Computed properties of NpCuNO (P4/nmm)

This crystal was derived from NpCuPO (P4/nmm) by replacing P by N.

PBEsol: plane-wave DFT (VASP), gave the structure
PBEsol+SOC: plane-wave DFT (VASP), at the PBEsol geometry

Computing times, on virtual CPUs of a shared Intel Xeon server
Method | k-points | One run
PBEsol (VASP) | 10×10×5 | 2.6 min on 6 CPUs
PBEsol+SOC (VASP) | 10×10×5 | 4.5 min on 8 CPUs
rMS-RPBEl (VASP) | 10×10×5 | 15 min on 6 CPUs
HSE06 (VASP) | 5×5×3 | 22 min on 16 CPUs
One run is the wall time to compute the 8-atom cell from scratch, at fixed geometry with those k-points, plus any analysis of its bands, orbitals and charges, which differs between methods.

A machine-learned potential finds that this structure, once disturbed, distorts and gains at least 263 meV per atom. In compounds of U, Np and Pu the orbital moment opposes the spin and is usually the larger, so a spin moment doesn't compare with a measured moment. Several 5f metals to which DFT gives moments, such as δ-Pu and UAl2, really have no magnetic order. Spin-orbit coupling is strong in a 5f shell, and a method leaves it out unless its name or settings say otherwise. Spin-orbit coupling splits 5f bands by about 1 eV, so the gaps, masses and densities of states of a method without it are rough. PBEsol: Without a Hubbard U, the 5f levels lie too near the Fermi level, and PBEsol's volumes for magnetic 5f compounds are typically 4 to 5% below the measured ones. PBEsol+SOC: Without a Hubbard U, the 5f levels lie too near the Fermi level. The density of states is a broadened average over interpolated bands, and can be 20% or more from the value at the Fermi level itself. Bulk NpCuNO was computed with parallel spins. At its relaxed geometry under PBEsol, one antiparallel start ends about 115 meV per magnetic atom higher, and no other order was tried.

Method | Formation energy (eV/atom) | Spin moment per atom (μB) | Volume per atom (Å³) | Density of states at E_F (states/eV per atom)
PBEsol | −1.091 | 0.75 | 11.42 | 1.48
PBEsol+SOC | n/a | 0.66 | n/a | 1.42

It has no band gap in PBEsol, and the states at the Fermi level are mainly Np f.

At 0 K, the machine-learned potential MACE-MPA-0 finds it unstable against strain.

The crystal is tetragonal (P4/nmm). Its primitive cell in JSON:
{"lattice_angstrom": [[0.0, 2.4391, -2.4391], [0.0, 2.4391, 2.4391], [7.6772, 0.0, 0.0]], "species": ["O", "O", "N", "N", "Cu", "Cu", "Np", "Np"], "fractional": [[0.0, 0.0, 0.5], [0.5, 0.5, 0.5], [0.5, 0.0, 0.8232], [0.0, 0.5, 0.1768], [0.0, 0.0, 0.0], [0.5, 0.5, 0.0], [0.5, 0.0, 0.3149], [0.0, 0.5, 0.6851]]}